Relaxed structures: Ga3N2As

In Ga3N2As, every Ga atom was replaced by Al or In. Each began in the structure of Ga3N2As, and the atoms and the lattice relaxed within its symmetry.

Ga3N2As (P3m1), relaxed in PBEsol (our DFT code):
{"group": "P3m1", "cell": {"a": 3.415, "c": 17.336}, "sites": [["As", "1a", 0, 0, 0.9752], ["As", "1c", "2/3", "1/3", 0.7664], ["Ga", "1a", 0, 0, 0.1898], ["Ga", "1a", 0, 0, 0.4789], ["Ga", "1a", 0, 0, 0.8365], ["Ga", "1c", "2/3", "1/3", 0.0457], ["Ga", "1c", "2/3", "1/3", 0.3346], ["Ga", "1c", "2/3", "1/3", 0.6225], ["N", "1a", 0, 0, 0.3026], ["N", "1a", 0, 0, 0.5927], ["N", "1c", "2/3", "1/3", 0.1573], ["N", "1c", "2/3", "1/3", 0.4478]]}

Ga3N2As (P3m1), relaxed in r2SCAN-L (VASP):
{"group": "P3m1", "cell": {"a": 3.454, "c": 17.272}, "sites": [["As", "1a", 0, 0, 0.9751], ["As", "1c", "2/3", "1/3", 0.768], ["Ga", "1a", 0, 0, 0.1892], ["Ga", "1a", 0, 0, 0.4797], ["Ga", "1a", 0, 0, 0.8357], ["Ga", "1c", "2/3", "1/3", 0.0432], ["Ga", "1c", "2/3", "1/3", 0.3347], ["Ga", "1c", "2/3", "1/3", 0.624], ["N", "1a", 0, 0, 0.3024], ["N", "1a", 0, 0, 0.5937], ["N", "1c", "2/3", "1/3", 0.1561], ["N", "1c", "2/3", "1/3", 0.4483]]}

Al3N2As (P3m1), unstable to distortion according to a learned potential, relaxed in PBEsol (our DFT code):
{"group": "P3m1", "cell": {"a": 3.109, "c": 19.304}, "sites": [["Al", "1a", 0, 0, 0.2095], ["Al", "1a", 0, 0, 0.4687], ["Al", "1a", 0, 0, 0.8451], ["Al", "1c", "2/3", "1/3", 0.0798], ["Al", "1c", "2/3", "1/3", 0.3391], ["Al", "1c", "2/3", "1/3", 0.5988], ["As", "1a", 0, 0, 0.9902], ["As", "1c", "2/3", "1/3", 0.7286], ["N", "1a", 0, 0, 0.3076], ["N", "1a", 0, 0, 0.5668], ["N", "1c", "2/3", "1/3", 0.1787], ["N", "1c", "2/3", "1/3", 0.4371]]}

Al3N2As (P3m1), unstable to distortion according to a learned potential, relaxed in r2SCAN-L (VASP):
{"group": "P3m1", "cell": {"a": 3.16, "c": 19.553}, "sites": [["Al", "1a", 0, 0, 0.2139], ["Al", "1a", 0, 0, 0.4673], ["Al", "1a", 0, 0, 0.8207], ["Al", "1c", "2/3", "1/3", 0.0875], ["Al", "1c", "2/3", "1/3", 0.3405], ["Al", "1c", "2/3", "1/3", 0.5944], ["As", "1a", 0, 0, 0.0091], ["As", "1c", "2/3", "1/3", 0.7207], ["N", "1a", 0, 0, 0.3104], ["N", "1a", 0, 0, 0.5639], ["N", "1c", "2/3", "1/3", 0.1845], ["N", "1c", "2/3", "1/3", 0.437]]}

Al3N2As (P3m1), unstable to distortion according to a learned potential, relaxed in HSE06 (our DFT code):
{"group": "P3m1", "cell": {"a": 3.135, "c": 19.425}, "sites": [["Al", "1a", 0, 0, 0.211], ["Al", "1a", 0, 0, 0.4666], ["Al", "1a", 0, 0, 0.8403], ["Al", "1c", "2/3", "1/3", 0.0835], ["Al", "1c", "2/3", "1/3", 0.3388], ["Al", "1c", "2/3", "1/3", 0.5948], ["As", "1a", 0, 0, 0.003], ["As", "1c", "2/3", "1/3", 0.7235], ["N", "1a", 0, 0, 0.3081], ["N", "1a", 0, 0, 0.5637], ["N", "1c", "2/3", "1/3", 0.1809], ["N", "1c", "2/3", "1/3", 0.4358]]}

In3N2As (P3m1), relaxed in PBEsol (our DFT code):
{"group": "P3m1", "cell": {"a": 3.743, "c": 18.807}, "sites": [["As", "1a", 0, 0, 0.9733], ["As", "1c", "2/3", "1/3", 0.7663], ["In", "1a", 0, 0, 0.189], ["In", "1a", 0, 0, 0.4785], ["In", "1a", 0, 0, 0.8361], ["In", "1c", "2/3", "1/3", 0.0432], ["In", "1c", "2/3", "1/3", 0.3343], ["In", "1c", "2/3", "1/3", 0.6231], ["N", "1a", 0, 0, 0.3041], ["N", "1a", 0, 0, 0.5948], ["N", "1c", "2/3", "1/3", 0.1572], ["N", "1c", "2/3", "1/3", 0.4501]]}

In3N2As (P3m1), relaxed in r2SCAN (our DFT code):
{"group": "P3m1", "cell": {"a": 3.766, "c": 18.771}, "sites": [["As", "1a", 0, 0, 0.9735], ["As", "1c", "2/3", "1/3", 0.767], ["In", "1a", 0, 0, 0.1888], ["In", "1a", 0, 0, 0.4784], ["In", "1a", 0, 0, 0.8357], ["In", "1c", "2/3", "1/3", 0.0423], ["In", "1c", "2/3", "1/3", 0.3341], ["In", "1c", "2/3", "1/3", 0.6234], ["N", "1a", 0, 0, 0.3043], ["N", "1a", 0, 0, 0.595], ["N", "1c", "2/3", "1/3", 0.1571], ["N", "1c", "2/3", "1/3", 0.4503]]}

In3N2As (P3m1), relaxed in r2SCAN-L (VASP):
{"group": "P3m1", "cell": {"a": 3.777, "c": 18.889}, "sites": [["As", "1a", 0, 0, 0.9735], ["As", "1c", "2/3", "1/3", 0.7669], ["In", "1a", 0, 0, 0.1889], ["In", "1a", 0, 0, 0.4786], ["In", "1a", 0, 0, 0.8358], ["In", "1c", "2/3", "1/3", 0.0424], ["In", "1c", "2/3", "1/3", 0.3342], ["In", "1c", "2/3", "1/3", 0.6234], ["N", "1a", 0, 0, 0.3041], ["N", "1a", 0, 0, 0.5951], ["N", "1c", "2/3", "1/3", 0.1569], ["N", "1c", "2/3", "1/3", 0.4502]]}

In3N2As (P3m1), relaxed in HSE06 (our DFT code):
{"group": "P3m1", "cell": {"a": 3.757, "c": 18.733}, "sites": [["As", "1a", 0, 0, 0.9736], ["As", "1c", "2/3", "1/3", 0.767], ["In", "1a", 0, 0, 0.1888], ["In", "1a", 0, 0, 0.4784], ["In", "1a", 0, 0, 0.8359], ["In", "1c", "2/3", "1/3", 0.0423], ["In", "1c", "2/3", "1/3", 0.3341], ["In", "1c", "2/3", "1/3", 0.6236], ["N", "1a", 0, 0, 0.3042], ["N", "1a", 0, 0, 0.5948], ["N", "1c", "2/3", "1/3", 0.157], ["N", "1c", "2/3", "1/3", 0.4501]]}

Al3N2As (P3m1), held on the lattice of Ga3N2As, relaxed in PBEsol (our DFT code):
{"group": "P3m1", "cell": {"a": 3.415, "c": 17.336}, "sites": [["Al", "1a", 0, 0, 0.1951], ["Al", "1a", 0, 0, 0.4735], ["Al", "1a", 0, 0, 0.8357], ["Al", "1c", "2/3", "1/3", 0.0552], ["Al", "1c", "2/3", "1/3", 0.3345], ["Al", "1c", "2/3", "1/3", 0.6122], ["As", "1a", 0, 0, 0.9806], ["As", "1c", "2/3", "1/3", 0.7606], ["N", "1a", 0, 0, 0.3061], ["N", "1a", 0, 0, 0.5848], ["N", "1c", "2/3", "1/3", 0.1661], ["N", "1c", "2/3", "1/3", 0.4455]]}

Al3N2As (P3m1), held on the lattice of Ga3N2As, relaxed in r2SCAN (our DFT code):
{"group": "P3m1", "cell": {"a": 3.441, "c": 17.159}, "sites": [["Al", "1a", 0, 0, 0.193], ["Al", "1a", 0, 0, 0.4755], ["Al", "1a", 0, 0, 0.835], ["Al", "1c", "2/3", "1/3", 0.0503], ["Al", "1c", "2/3", "1/3", 0.3345], ["Al", "1c", "2/3", "1/3", 0.6165], ["As", "1a", 0, 0, 0.98], ["As", "1c", "2/3", "1/3", 0.7645], ["N", "1a", 0, 0, 0.3046], ["N", "1a", 0, 0, 0.5874], ["N", "1c", "2/3", "1/3", 0.1625], ["N", "1c", "2/3", "1/3", 0.4461]]}

Al3N2As (P3m1), held on the lattice of Ga3N2As, relaxed in r2SCAN-L (VASP):
{"group": "P3m1", "cell": {"a": 3.454, "c": 17.271}, "sites": [["Al", "1a", 0, 0, 0.193], ["Al", "1a", 0, 0, 0.4756], ["Al", "1a", 0, 0, 0.8353], ["Al", "1c", "2/3", "1/3", 0.0504], ["Al", "1c", "2/3", "1/3", 0.3344], ["Al", "1c", "2/3", "1/3", 0.6168], ["As", "1a", 0, 0, 0.9803], ["As", "1c", "2/3", "1/3", 0.765], ["N", "1a", 0, 0, 0.3041], ["N", "1a", 0, 0, 0.5872], ["N", "1c", "2/3", "1/3", 0.1622], ["N", "1c", "2/3", "1/3", 0.4457]]}

Al3N2As (P3m1), held on the lattice of Ga3N2As, relaxed in HSE06 (our DFT code):
{"group": "P3m1", "cell": {"a": 3.439, "c": 17.176}, "sites": [["Al", "1a", 0, 0, 0.1933], ["Al", "1a", 0, 0, 0.475], ["Al", "1a", 0, 0, 0.8354], ["Al", "1c", "2/3", "1/3", 0.051], ["Al", "1c", "2/3", "1/3", 0.3343], ["Al", "1c", "2/3", "1/3", 0.6157], ["As", "1a", 0, 0, 0.9805], ["As", "1c", "2/3", "1/3", 0.7642], ["N", "1a", 0, 0, 0.3048], ["N", "1a", 0, 0, 0.5868], ["N", "1c", "2/3", "1/3", 0.1632], ["N", "1c", "2/3", "1/3", 0.4459]]}
